Relaxed structures: PbBrI

In a sheet of PbBrI, every Pb atom was replaced by Sr, Sn or Ba. Each began in the structure of PbBrI, and the atoms and the in-plane lattice relaxed within its symmetry.

A sheet of PbBrI, relaxed in PBE+D3(BJ) (VASP):
3
Lattice="4.472 0 0 -2.236 3.8729 0 0 0 16.5692" pbc="T T F"
Br 0 0 6.486
Pb 0 2.582 8.13
I 2.236 1.291 10.09

A sheet of SrBrI, relaxed in PBE+D3(BJ) (VASP):
3
Lattice="4.6269 0 0 -2.3134 4.007 0 0 0 16.5918" pbc="T T F"
Br 0 0 6.595
Sr 0 2.671 8.121
I 2.313 1.336 10.014

A sheet of SnBrI, relaxed in PBE+D3(BJ) (VASP):
3
Lattice="4.3839 0 0 -2.192 3.7966 0 0 0 16.5273" pbc="T T F"
Br 0 0 6.479
Sn 0 2.531 8.108
I 2.192 1.266 10.049

A sheet of BaBrI, relaxed in PBEsol (GPAW):
3
Lattice="4.977 0 0 -2.4885 4.3102 0 0 0 16.7861" pbc="T T F"
Br 0 0 6.758
Ba 0 2.873 8.204
I 2.488 1.437 10.051

A sheet of BaBrI, relaxed in PBE+D3(BJ) (VASP):
3
Lattice="4.9732 0 0 -2.4866 4.3069 0 0 0 16.7861" pbc="T T F"
Br 0 0 6.712
Ba 0 2.871 8.206
I 2.487 1.436 10.095

A sheet of SnBrI, held on the lattice of PbBrI, relaxed in PBE+D3(BJ) (VASP):
3
Lattice="4.472 0 0 -2.236 3.8729 0 0 0 16.5692" pbc="T T F"
Br 0 0 6.554
Sn 0 2.582 8.127
I 2.236 1.291 10.023
